Crystal record: Mg2MnSbO6 (C2/m)

This crystal was built from Ca2MnSbO6 (C2/m) by replacing Ca by Mg.

We optimised the atoms and lattice with plane-wave r2SCAN in our DFT code, keeping the symmetry. We then ran the hybrid HSE06 (our DFT code) on the result. For comparison we relaxed it with PBEsol (our DFT code).

Computing times, on virtual CPUs of a shared AMD EPYC server
Method | k-points | One run
r2SCAN (our DFT code) | 8×8×8 | 3.4 min on 1 CPU
r2SCAN (VASP) | 8×8×8 | not given
PBEsol (our DFT code) | 8×8×8 | 1.8 min on 1 CPU
r2SCAN+rVV10 (our DFT code) | 8×8×8 | 52 s on 2 CPUs
HSE06 (our DFT code) | 4×4×4 | 61 s on 2 CPUs
PBEsol+DMFT (w2dynamics) | 8×8×8 | not given
One run is the wall time to compute the 10-atom cell from scratch, at fixed geometry with those k-points, plus any analysis of its bands, orbitals and charges, which differs between methods. DMFT's k-points and times are for primitive cells, which can have fewer atoms, and one run covers its bands and all the iterations of its loop.

Spin-orbit coupling is left out of the properties listed below, though the crystal holds Sb. The formation energy's elemental references include antiferromagnetic fcc Mn. Bulk Mg2MnSbO6 was computed with parallel spins. At its relaxed geometry under PBEsol, the lower of two antiparallel starts ends about 20 meV per magnetic atom lower, so the moment, gap and stability given are not the ground state's.

The crystal is monoclinic (C2/m). Its primitive cell in fractional coordinates:
a, b, c = 5.381, 5.381, 4.987 Å; α, β, γ = 115.41°, 115.41°, 59.69°
O 0.2793 0.2793 0.4446
O 0.7207 0.7207 0.5554
O 0.8408 0.3299 0.8395
O 0.1592 0.6701 0.1605
O 0.6701 0.1592 0.1605
O 0.3299 0.8408 0.8395
Mg 0.2536 0.2536 0.8109
Mg 0.7464 0.7464 0.1891
Mn 0 0 0
Sb 0.5 0.5 0.5

Property | r2SCAN | HSE06 | PBEsol
Band gap (eV) | 1.74 | 3.24 | 1.02
Formation energy (eV/atom) | −2.216 | n/a | −1.988
Spin moment per atom (μB) | 0.40 | 0.40 | 0.40
Volume per atom (Å³) | 10.84 | n/a | 10.84
Harmonic-mean electron mass (m_e) | n/a | n/a | 1.006

In r2SCAN the valence edge is mainly O p and Mn d; the conduction edge is mainly Mn d and O p. Dynamical mean-field theory (PBEsol+DMFT in w2dynamics; U = 6.8 eV and J = 0.76 eV on Mn d; a static U of 8 eV on O p and 2 eV on Sb p) describes the paramagnet at 600 K. Such results depend on U and J, and a gap is typically 0.6 eV off. The paramagnet is an insulator, whose states are 57% Mn d just below the gap and 65% just above. It has a gap of about 2.7 eV and unscreened d moments of up to 3.9 μB.

At 0 K, PBEsol finds no imaginary vibration at the zone centre, though the machine-learned potential SevenNet-0 finds it unstable, with imaginary vibration in a supercell of 80 atoms (down to 99i cm⁻¹).